Relaxed structures: CeMnSi

One point defect at a time was put into CeMnSi: Mn-on-Si antisite; Mn vacancy; H interstitial. The perfect cell has 24 atoms. Its lattice was held, and the atoms relaxed.

CeMnSi (P4/nmm), relaxed in PBEsol:
{"group": "P4/nmm", "origin": 2, "cell": {"a": 4.096, "c": 6.39}, "sites": [["Ce", "2c", 0.25, 0.25, 0.3048], ["Mn", "2a", 0.25, 0.75, 0], ["Si", "2c", 0.25, 0.25, 0.8185]]}

A neutral Mn-on-Si antisite in CeMnSi (P4/nmm), 24-atom cell, relaxed in PBEsol:
{"group": "I4mm", "cell": {"a": 8.191, "c": 12.78}, "sites": [["Ce", "2a", 0, 0, 0.1574], ["Ce", "2a", 0, 0, 0.6618], ["Ce", "4b", 0, 0.5, 0.1524], ["Ce", "8c", 0.248, 0.248, 0.8441], ["Mn", "2a", 0, 0, 0.4224], ["Mn", "8d", 0, 0.2413, 0.4935], ["Mn", "8d", 0, 0.2526, 0.0024], ["Si", "2a", 0, 0, 0.9142], ["Si", "4b", 0, 0.5, 0.4071], ["Si", "8c", 0.2479, 0.2479, 0.5913]]}

A neutral Mn vacancy in CeMnSi (P4/nmm), 24-atom cell, relaxed in PBEsol:
{"group": "I-4m2", "cell": {"a": 8.191, "c": 12.78}, "sites": [["Ce", "8i", 0, 0.2482, 0.8507], ["Ce", "8i", 0, 0.2484, 0.3461], ["Mn", "2b", 0, 0, 0.5], ["Mn", "4f", 0, 0.5, 0.5005], ["Mn", "8g", 0.248, 0.248, 0.5], ["Si", "8i", 0, 0.2472, 0.0861], ["Si", "8i", 0, 0.2493, 0.5924]]}

A neutral H interstitial in CeMnSi (P4/nmm), 24-atom cell, spin-polarized, relaxed in PBEsol:
{"group": "I-4m2", "cell": {"a": 8.191, "c": 12.78}, "sites": [["Ce", "8i", 0, 0.2494, 0.653], ["Ce", "8i", 0, 0.2584, 0.1543], ["H", "2c", 0, 0.5, 0.25], ["Mn", "2a", 0, 0, 0], ["Mn", "2b", 0, 0, 0.5], ["Mn", "4f", 0, 0.5, 0.5032], ["Mn", "8g", 0.2489, 0.2489, 0], ["Si", "8i", 0, 0.248, 0.9083], ["Si", "8i", 0, 0.2496, 0.4111]]}
